Relaxed structures: Au

Hydrostatic pressure was applied to Au. The atoms and the lattice relaxed at each pressure.

Au (Fm-3m), at 2 GPa, relaxed in PBEsol (VASP):
{"group": "Fm-3m", "cell": {"a": 4.066}, "sites": [["Au", "4a", 0, 0, 0]]}

Au (Fm-3m), at 2 GPa, relaxed in PBE (Quantum ESPRESSO):
{"group": "Fm-3m", "cell": {"a": 4.135}, "sites": [["Au", "4a", 0, 0, 0]]}

Au (Fm-3m), at 2 GPa, relaxed in TPSS (VASP):
{"group": "Fm-3m", "cell": {"a": 4.101}, "sites": [["Au", "4a", 0, 0, 0]]}

Au (Fm-3m), at 4 GPa, relaxed in PBE (Quantum ESPRESSO):
{"group": "Fm-3m", "cell": {"a": 4.117}, "sites": [["Au", "4a", 0, 0, 0]]}

Au (Fm-3m), at 4 GPa, relaxed in TPSS (VASP):
{"group": "Fm-3m", "cell": {"a": 4.086}, "sites": [["Au", "4a", 0, 0, 0]]}

Au (Fm-3m), at 8 GPa, relaxed in PBE (Quantum ESPRESSO):
{"group": "Fm-3m", "cell": {"a": 4.086}, "sites": [["Au", "4a", 0, 0, 0]]}

Au (Fm-3m), at 8 GPa, relaxed in TPSS (VASP):
{"group": "Fm-3m", "cell": {"a": 4.058}, "sites": [["Au", "4a", 0, 0, 0]]}
